Computed properties of MgTa5O12 (C2)

MgTa5O12 was derived from MgV5O12 (P1) by replacing V by Ta.

r2SCAN: meta-GGA DFT (our DFT code), gave the structure
MACE-MPA-0: machine-learned potential, relaxed for itself

Computing times, on virtual CPUs of a shared AMD EPYC server
Method | k-points | One run
r2SCAN (our DFT code) | 6×5×5 | 2.6 min on 1 CPU
r2SCAN (VASP) | 6×5×5 | not given
r2SCAN+D3(BJ)-ATM (our DFT code) | 6×5×5 | 96 s on 4 CPUs
HSE06 (our DFT code) | 6×5×5 | 71 s on 8 CPUs
MACE-MPA-0 | n/a | under 1 s on 1 CPU
One run is the wall time to compute the 18-atom cell from scratch, at fixed geometry with those k-points, plus any analysis of its bands, orbitals and charges, which differs between methods.

The cell's proportions changed by 28% as it relaxed. The density of states is a broadened average over interpolated bands, and can be 20% or more from the value at the Fermi level itself. A review of the runs doubts the band gap, as a missing or small moment may come from starting with too little spin, or none.

The crystal is monoclinic (C2). Its primitive cell in fractional coordinates:
a, b, c = 6.233, 6.561, 6.561 Å; α, β, γ = 71.22°, 72.96°, 72.96°
O 0.9909 0.2922 0.0808
O 0.1573 0.8733 0.2663
O 0.1879 0.2928 0.4549
O 0.299 0.5382 0.8008
O 0.3521 0.9714 0.858
O 0.4884 0.5594 0.1235
O 0.5126 0.8727 0.4367
O 0.6489 0.1382 0.0247
O 0.702 0.1953 0.4579
O 0.8131 0.5412 0.7033
O 0.8437 0.7299 0.1228
O 0.0101 0.9154 0.704
Mg 0.0005 0.0175 0.9786
Ta 0.5005 0.8838 0.1124
Ta 0.493 0.2625 0.275
Ta 0.508 0.7211 0.7337
Ta 0.0344 0.1016 0.4108
Ta 0.9666 0.5854 0.8946

At 0 K, MACE-MPA-0 finds it unstable, with imaginary vibration at the zone centre (down to 53i cm⁻¹).

Formation energy (eV/atom): r2SCAN gives −2.801
Volume per atom (Å³): r2SCAN gives 13.16, MACE-MPA-0 gives 13.78
Density of states within 0.4 eV of E_F (states/eV per atom): r2SCAN gives 0.16

It has no band gap in r2SCAN, and the states at the Fermi level are mainly Ta d and O p. It has none in HSE06 either.